Tetragonal Hf2PdAs4 from first principles

Hf2PdAs4 was modelled from Hf2CuAs4 (P-4m2) by replacing Cu by Pd.

How was it computed?
VASP relaxed the cell in r2SCAN, with PBE PAW potentials (As, Pd, Hf_pv), a 500 eV cutoff, Gaussian smearing of 0.1 eV. That geometry also served for the hybrid HSE06 (VASP) and RPA@r2SCAN (VASP). A copy was also relaxed with PBEsol (VASP).

Computing times, on virtual CPUs of a shared Intel Xeon server
Method | k-points | One run
r2SCAN (VASP) | 10×10×4 | 5.7 min on 4 CPUs
PBEsol (VASP) | 10×10×4 | 2.3 min on 1 CPU
MVS (VASP) | 10×10×4 | 4.4 min on 2 CPUs
HSE06 (VASP) | 8×8×4 | 8.3 min on 16 CPUs
RPA@r2SCAN (VASP) | n/a | 2.7 h on 16 CPUs
One run is the wall time to compute the 7-atom cell from scratch, at fixed geometry with those k-points, plus any analysis of its bands, orbitals and charges, which differs between methods. HSE06 (VASP) takes its exact exchange from every second k-point along each axis. The RPA's time for a cell covers about twenty starts of its program, on the primitive cell and several k-meshes, which count as one run.

The RPA's numerical error is about 5 meV per atom in a crystal with a clear gap and 15 in one without, or at times three times that, so it doesn't resolve smaller differences. HSE06 tends to make a metal's bands too wide and its moments too large, so a GGA is often nearer to measurement. The density of states is a broadened average over interpolated bands, and can be 20% or more from the value at the Fermi level itself.

What does the calculation predict?
Property | Method and value
Formation energy (eV/atom) | r2SCAN gives −0.756, PBEsol gives −0.729, RPA@r2SCAN gives −0.689
Volume per atom (Å³) | r2SCAN gives 18.59, PBEsol gives 18.19
Density of states at E_F (states/eV per atom) | r2SCAN gives 0.34, HSE06 gives 0.26, PBEsol gives 0.33

It has no band gap in r2SCAN, and the states at the Fermi level are mainly As p, Hf d and Pd d. It has none in HSE06 either.

What is known of its stability?
At 0 K, the machine-learned potential PET-MAD-S 1.6 finds no imaginary vibration in a supercell of 28 atoms.

Where are the atoms?
data_Hf2PdAs4
_symmetry_space_group_name_H-M 'P-4m2'
_symmetry_Int_Tables_number 115
_cell_length_a 3.756
_cell_length_b 3.756
_cell_length_c 9.224
_cell_angle_alpha 90
_cell_angle_beta 90
_cell_angle_gamma 90
loop_
_atom_site_label
_atom_site_fract_x
_atom_site_fract_y
_atom_site_fract_z
Pd1 0 0 0
As1 0.5 0.5 0.5
As2 0 0 0.5
As3 0.5 0 0.1735
Hf1 0 0.5 0.2679